Relaxed structures: Sn2GeSi2

In Sn2GeSi2, one Si atom in 12 (site 2 of 4) was replaced by Al or As. All runs used one cell of 30 atoms, in which the atoms and the lattice relaxed.

Al substituting for Si (site 2 of 4) in Sn2GeSi2 (P1), 1 in 12, relaxed in r2SCAN:
30
Lattice="1.6408 -4.1851 -5.7405 -1.6315 -8.3804 5.7506 -9.2729 2.1056 -5.7045" pbc="T T T"
Si -8.336 -6.285 -8.423
Si -8.337 -2.075 -8.447
Si -4.425 -2.078 -7.325
Si -6.711 -6.281 -6.699
Si -6.727 -2.087 -6.708
Si -2.926 -2.08 -5.473
Si -2.907 -6.284 -5.445
Sn -7.195 -4.185 -5.268
Sn -7.247 -0.002 -5.275
Sn -7.231 -8.354 -5.247
Sn 1.09 -6.298 -4.248
Ge -3.109 -4.169 -4.153
Ge -3.107 -8.386 -4.131
Sn -5.518 -8.36 -3.032
Sn -5.5 -4.182 -3.029
Sn -5.586 -0.008 -3.034
Si -10.059 -6.255 -2.718
Sn -1.562 -8.386 -1.963
Sn -1.568 -4.172 -1.987
Si -5.956 -6.267 -1.565
Si -6.043 -2.101 -1.555
Al -8.33 -6.279 -1.001
Ge -2.284 -10.473 -0.525
Ge -2.227 -6.27 -0.531
Ge -2.273 -2.091 -0.519
Si -4.49 -6.286 0.28
Sn -0.559 -10.45 1.479
Sn -0.53 -6.287 1.472
Ge -4.81 -8.371 1.601
Sn -3.258 -8.379 3.749

Al substituting for Si (site 2 of 4) in Sn2GeSi2 (P1), 1 in 12, relaxed in PBEsol:
30
Lattice="1.6368 -4.1723 -5.7211 -1.6258 -8.3533 5.7306 -9.2489 2.0999 -5.6853" pbc="T T T"
Si -8.306 -6.266 -8.393
Si -8.309 -2.067 -8.418
Si -4.418 -2.069 -7.303
Si -6.69 -6.263 -6.671
Si -6.709 -2.079 -6.681
Si -2.929 -2.071 -5.455
Si -2.907 -6.264 -5.425
Sn -7.235 0.001 -5.257
Sn -7.218 -8.331 -5.226
Sn -7.175 -4.172 -5.248
Sn 1.078 -6.279 -4.234
Ge -3.089 -8.361 -4.117
Ge -3.091 -4.154 -4.142
Sn -5.498 -8.333 -3.024
Sn -5.477 -4.166 -3.019
Sn -5.574 -0.007 -3.022
Si -10.029 -6.233 -2.704
Sn -1.545 -8.361 -1.956
Sn -1.555 -4.157 -1.981
Si -5.933 -6.246 -1.563
Si -6.029 -2.095 -1.55
Al -8.298 -6.257 -0.999
Ge -2.286 -10.439 -0.528
Ge -2.222 -6.25 -0.535
Ge -2.275 -2.084 -0.521
Si -4.479 -6.266 0.281
Sn -0.567 -10.415 1.473
Sn -0.53 -6.267 1.464
Ge -4.797 -8.344 1.595
Sn -3.246 -8.351 3.735

As substituting for Si (site 2 of 4) in Sn2GeSi2 (P1), 1 in 12, relaxed in r2SCAN:
30
Lattice="1.6343 -4.2191 -5.7377 -1.629 -8.4284 5.7319 -9.2813 2.1091 -5.7047" pbc="T T T"
Si -8.352 -6.324 -8.458
Si -8.362 -2.116 -8.44
Si -4.409 -2.112 -7.307
Si -6.715 -6.305 -6.754
Si -6.719 -2.118 -6.74
Si -2.93 -6.321 -5.445
Si -2.925 -2.108 -5.45
Sn -7.217 -4.22 -5.289
Sn -7.235 -8.348 -5.249
Sn -7.238 -0.07 -5.239
Sn 1.051 -6.32 -4.267
Ge -3.113 -8.433 -4.16
Ge -3.125 -4.215 -4.154
Sn -5.512 -8.449 -3.026
Sn -5.532 -4.198 -3.04
Sn -5.514 0.007 -3.016
Si -10.027 -6.32 -2.75
Sn -1.58 -8.425 -1.982
Sn -1.595 -4.223 -1.975
Si -5.963 -6.321 -1.601
Si -6.038 -2.105 -1.576
As -8.346 -6.317 -0.986
Ge -2.287 -10.527 -0.555
Ge -2.28 -6.328 -0.542
Ge -2.297 -2.117 -0.543
Si -4.545 -6.328 0.298
Sn -0.577 -10.56 1.467
Sn -0.544 -6.314 1.466
Ge -4.748 -8.436 1.575
Sn -3.24 -8.43 3.772

As substituting for Si (site 2 of 4) in Sn2GeSi2 (P1), 1 in 12, relaxed in PBEsol:
30
Lattice="1.6296 -4.2097 -5.7191 -1.6228 -8.4052 5.7106 -9.2528 2.1036 -5.6851" pbc="T T T"
Si -8.321 -6.308 -8.432
Si -8.333 -2.113 -8.41
Si -4.396 -2.109 -7.283
Si -6.691 -6.287 -6.732
Si -6.695 -2.114 -6.715
Si -2.928 -6.305 -5.427
Si -2.922 -2.104 -5.43
Sn -7.199 -4.21 -5.271
Sn -7.214 -8.325 -5.232
Sn -7.216 -0.071 -5.218
Sn 1.042 -6.304 -4.256
Ge -3.096 -8.411 -4.149
Ge -3.109 -4.206 -4.142
Sn -5.491 -8.428 -3.015
Sn -5.512 -4.186 -3.03
Sn -5.489 0.008 -3.002
Si -9.987 -6.305 -2.742
Sn -1.566 -8.402 -1.978
Sn -1.583 -4.213 -1.969
Si -5.948 -6.304 -1.6
Si -6.019 -2.099 -1.573
As -8.317 -6.299 -0.978
Ge -2.285 -10.498 -0.561
Ge -2.283 -6.312 -0.546
Ge -2.296 -2.113 -0.547
Si -4.541 -6.311 0.298
Sn -0.581 -10.535 1.458
Sn -0.551 -6.297 1.457
Ge -4.721 -8.415 1.567
Sn -3.217 -8.407 3.76
